Cu7GeSi (P3m1)

Cu7GeSi was built from Pt7GeSi (P3m1; itself made from Cu7Si2 by substitution) by replacing Pt by Co, then replacing Co by Cu.

Method
The geometry is from PBE (Quantum ESPRESSO, 45 Ry cutoff) under symmetry constraints. Values from the machine-learned potential PET-OMat-S follow a separate relaxation.

Computing times, on virtual CPUs of a shared server
Method | k-points | One run
PBE (Quantum ESPRESSO) | 9×9×4 | 1.9 min on 8 CPUs
r2SCAN+rVV10 (VASP) | 9×9×4 | not given
PET-OMat-S | n/a | under 1 s on 1 CPU
One run is the wall time to compute the 9-atom cell from scratch, at fixed geometry with those k-points, plus any analysis of its bands, orbitals and charges, which differs between methods.

A machine-learned potential finds that this structure, once disturbed, distorts and gains at least 38 meV per atom. The density of states is a broadened average over interpolated bands, and can be 20% or more from the value at the Fermi level itself.

Properties
Property | PBE | PET-OMat-S
Formation energy (eV/atom) | 0.012 | 0.003
Volume per atom (Å³) | 12.46 | 12.35
Density of states at E_F (states/eV per atom) | 0.25 | n/a

It has no band gap in PBE.

Stability
At 0 K, PET-OMat-S finds almost no stiffness against one strain.

Structure
The crystal is trigonal (P3m1). Its primitive cell in extended XYZ format, in Å:
9
Lattice="4.1209 0 0 -2.0605 3.5688 0 0 0 7.6246" pbc="T T T"
Si 2.06 1.19 1.664
Ge 0 2.379 5.947
Cu 0 2.379 0.955
Cu 2.06 1.19 6.775
Cu 0 2.379 3.46
Cu 2.06 1.19 4.084
Cu 0 0 2.519
Cu 0 0 5.068
Cu 0 0 0.028